Tetragonal Li6SbAs from first principles

This crystal was derived from Li3Sb (Fm-3m) by making a 2 + 2 superlattice of Sb and As (001) planes.

How was it computed?
We optimised the atoms and lattice with plane-wave r2SCAN in VASP, keeping the symmetry. For comparison we relaxed it with PBEsol (GPAW), the machine-learned potential PET-MAD-S 1.6+D3(BJ) and WC (ABINIT).

Computing times, on virtual CPUs of a shared Intel Xeon server
Method | k-points | One run
r2SCAN (VASP) | 5×5×2 | not given
r2SCAN (GPAW) | 5×5×2 | 3.5 min on 2 CPUs
PBEsol (GPAW) | 5×5×2 | 1.7 min on 2 CPUs
WC (ABINIT) | 5×5×2 | not given
r2SCAN+D3(BJ) (GPAW) | 5×5×2 | 3.9 min on 4 CPUs
PET-MAD-S 1.6+D3(BJ) | n/a | under 1 s on 1 CPU
One run is the wall time to compute the 16-atom cell from scratch, at fixed geometry with those k-points, plus any analysis of its bands, orbitals and charges, which differs between methods.

Spin-orbit coupling is left out of the properties listed below, though the crystal holds Sb.

Where are the atoms?
Tetragonal, P4/nmm (No. 129, origin choice 1), with a = 4.462 Å, c = 12.705 Å
Li 2c (1/2, 0, 0.3869), 2c (0, 1/2, 0.1388), 2b (0, 0, 1/2), 2a (0, 0, 0), 4f (0, 0, 0.2655)
As 2c (0, 1/2, 0.3837)
Sb 2c (1/2, 0, 0.1337)

What does the calculation predict?
Band gap (eV): r2SCAN gives 1.35, PBEsol gives 0.89, WC gives 0.91
Formation energy (eV/atom): r2SCAN gives −0.776, PBEsol gives −0.662, PET-MAD-S 1.6+D3(BJ) gives −0.796
Volume per atom (Å³): r2SCAN gives 15.81, PBEsol gives 15.79, PET-MAD-S 1.6+D3(BJ) gives 15.21, WC gives 15.77
Bulk modulus (GPa): PBEsol gives 37, PET-MAD-S 1.6+D3(BJ) gives 38
Harmonic-mean electron mass (m_e): r2SCAN gives 0.393
Harmonic-mean hole mass (m_e): r2SCAN gives 0.34, PBEsol gives 0.31
Shear modulus (GPa): PBEsol gives 30, PET-MAD-S 1.6+D3(BJ) gives 33
Debye temperature from elasticity (K): PBEsol gives 403, PET-MAD-S 1.6+D3(BJ) gives 418

In r2SCAN the gap is indirect; the valence edge is mainly Sb p and As p.

What is known of its stability?
At 0 K, PBEsol finds no imaginary vibration at the zone centre.